Crystal record: NiSbTe4 (P2/m)

The starting structure is that of NiTe2 (P-3m1), with half of the Ni replaced by Sb in one ordered arrangement.

We optimised the atoms and lattice with plane-wave PBE+D3(BJ) in VASP, keeping the symmetry.

Computing times, on virtual CPUs of a shared server
Method | k-points | One run
PBE+D3(BJ) (VASP) | 7×9×5 | 3.9 min on 1 CPU
SCAN (VASP) | 7×9×5 | 4.1 min on 8 CPUs
One run is the wall time to compute the 6-atom cell from scratch, at fixed geometry with those k-points, plus any analysis of its bands, orbitals and charges, which differs between methods.

The density of states is a broadened average over interpolated bands, and can be 20% or more from the value at the Fermi level itself. The properties listed below are for a state with no moment on Ni. The k-mesh alone can make changes of about 3% in the density of states, so its trend here is hardly resolved.

The crystal is monoclinic (P2/m). Its primitive cell in POSCAR format:
NiSbTe4
1.0
-0.2309 5.253 0
0 0 -3.9944
-7.4061 -0.001 0
Ni Sb Te
1 1 4
Direct
0 0.5 0.5
0 0 0
0.3031 0.5 0.2058
0.7387 0 0.3704
0.2613 0 0.6296
0.6969 0.5 0.7942

Formation energy (eV/atom): PBE+D3(BJ) gives −0.114
Volume per atom (Å³): PBE+D3(BJ) gives 25.90
Bulk modulus (GPa): PBE+D3(BJ) gives 58
Density of states at E_F (states/eV per atom): PBE+D3(BJ) gives 0.60
Shear modulus (GPa): PBE+D3(BJ) gives 20
Highest phonon at Γ (cm⁻¹): PBE+D3(BJ) gives 186

It has no band gap in PBE+D3(BJ), and the states at the Fermi level are mainly Te p and Ni d.

At 0 K, PBE+D3(BJ) finds no imaginary vibration at the zone centre.